Relaxed structures: BeZnO2

In BeZnO2, one Zn atom in 9 was replaced by Li, Al or Cd. All runs used one cell of 36 atoms, in which the atoms and the lattice relaxed.

Li substituting for Zn in BeZnO2 (P3m1), 1 in 9, spin-polarized, relaxed in PBE (VASP):
{"group": "R3m", "cell": {"a": 8.834, "c": 15.027}, "sites": [["Be", "9b", 0.1067, 0.2133, 0.9427], ["Be", "9b", 0.1091, 0.5545, 0.2746], ["Be", "9b", 0.1104, 0.2208, 0.2736], ["Li", "3a", 0, 0, 0.1107], ["O", "3a", 0, 0, 0.3107], ["O", "3a", 0, 0, 0.6417], ["O", "3a", 0, 0, 0.9765], ["O", "9b", 0.1075, 0.2151, 0.1683], ["O", "9b", 0.1087, 0.5543, 0.1672], ["O", "9b", 0.1104, 0.2207, 0.8347], ["O", "18c", 0.0001, 0.3347, 0.3096], ["Zn", "3a", 0, 0, 0.4406], ["Zn", "3a", 0, 0, 0.7718], ["Zn", "18c", 0.0011, 0.3278, 0.1071]]}

Al substituting for Zn in BeZnO2 (P3m1), 1 in 9, relaxed in PBE (VASP):
{"group": "R3m", "cell": {"a": 8.911, "c": 15.06}, "sites": [["Al", "3a", 0, 0, 0.1137], ["Be", "9b", 0.1002, 0.5501, 0.61], ["Be", "9b", 0.1096, 0.2191, 0.6073], ["Be", "9b", 0.1107, 0.2215, 0.2735], ["O", "3a", 0, 0, 0.3061], ["O", "3a", 0, 0, 0.6424], ["O", "3a", 0, 0, 0.9926], ["O", "9b", 0.1044, 0.2087, 0.1631], ["O", "9b", 0.1101, 0.2202, 0.5018], ["O", "9b", 0.111, 0.222, 0.8382], ["O", "18c", 0.0021, 0.331, 0.3076], ["Zn", "3a", 0, 0, 0.4379], ["Zn", "3a", 0, 0, 0.7753], ["Zn", "18c", 0.0052, 0.3361, 0.4399]]}

Cd substituting for Zn in BeZnO2 (P3m1), 1 in 9, relaxed in PBE (VASP):
{"group": "R3m", "cell": {"a": 8.96, "c": 15.197}, "sites": [["Be", "9b", 0.1079, 0.554, 0.9432], ["Be", "9b", 0.1106, 0.5553, 0.6041], ["Be", "9b", 0.1108, 0.5554, 0.2748], ["Cd", "3a", 0, 0, 0.1023], ["O", "3a", 0, 0, 0.3111], ["O", "3a", 0, 0, 0.6435], ["O", "3a", 0, 0, 0.9633], ["O", "9b", 0.0959, 0.548, 0.84], ["O", "9b", 0.1082, 0.5541, 0.499], ["O", "9b", 0.111, 0.5555, 0.1694], ["O", "18c", 0.002, 0.335, 0.6439], ["Zn", "3a", 0, 0, 0.4422], ["Zn", "3a", 0, 0, 0.7741], ["Zn", "18c", 0.0005, 0.3311, 0.4405]]}
